InGa3Al2N6 (P3m1)

The starting structure is that of GaN (P6_3mc), with 1/3 of the Ga replaced by Al and 1/6 of the Ga replaced by In in one ordered arrangement.

PBEsol: plane-wave DFT (VASP), gave the structure
HSE06+D3(BJ)-ATM: hybrid DFT (our DFT code), at the PBEsol geometry
PET-OMAD-S: machine-learned potential, relaxed for itself

Computing times, on virtual CPUs of a shared Intel Xeon (Granite Rapids) server
Method | k-points | One run
PBEsol (VASP) | 11×11×2 | not given
r2SCAN (our DFT code) | 11×11×2 | 58 s on 1 CPU
HSE06+D3(BJ)-ATM (our DFT code) | 6×6×1 | 4.7 min on 1 CPU
PET-OMAD-S | n/a | under 1 s on 1 CPU
One run is the wall time to compute the 12-atom cell from scratch, at fixed geometry with those k-points, plus any analysis of its bands, orbitals and charges, which differs between methods.

Band gap (eV): PBEsol gives 1.09, HSE06+D3(BJ)-ATM gives 2.30
Formation energy (eV/atom): PBEsol gives −0.768, PET-OMAD-S gives −0.752
Volume per atom (Å³): PBEsol gives 11.71, PET-OMAD-S gives 11.73
Bulk modulus (GPa): PET-OMAD-S gives 173
Harmonic-mean electron mass (m_e): PBEsol gives 0.199
Harmonic-mean hole mass (m_e): PBEsol gives 0.63

In PBEsol the gap is direct; the valence edge is mainly N p.

At 0 K, PET-OMAD-S finds no imaginary vibration in a supercell of 48 atoms.

data_InGa3Al2N6
_symmetry_space_group_name_H-M 'P3m1'
_symmetry_Int_Tables_number 156
_cell_length_a 3.21
_cell_length_b 3.21
_cell_length_c 15.749
_cell_angle_alpha 90
_cell_angle_beta 90
_cell_angle_gamma 120
loop_
_atom_site_label
_atom_site_fract_x
_atom_site_fract_y
_atom_site_fract_z
N1 0.6667 0.3333 0.2786
N2 0.3333 0.6667 0.1166
N3 0.6667 0.3333 0.6311
N4 0.3333 0.6667 0.4754
N5 0.6667 0.3333 0.952
N6 0.3333 0.6667 0.7959
Al1 0.6667 0.3333 0.5109
Al2 0.6667 0.3333 0.8318
Ga1 0.6667 0.3333 0.1565
Ga2 0.3333 0.6667 0.6719
Ga3 0.3333 0.6667 0.9927
In1 0.3333 0.6667 0.3367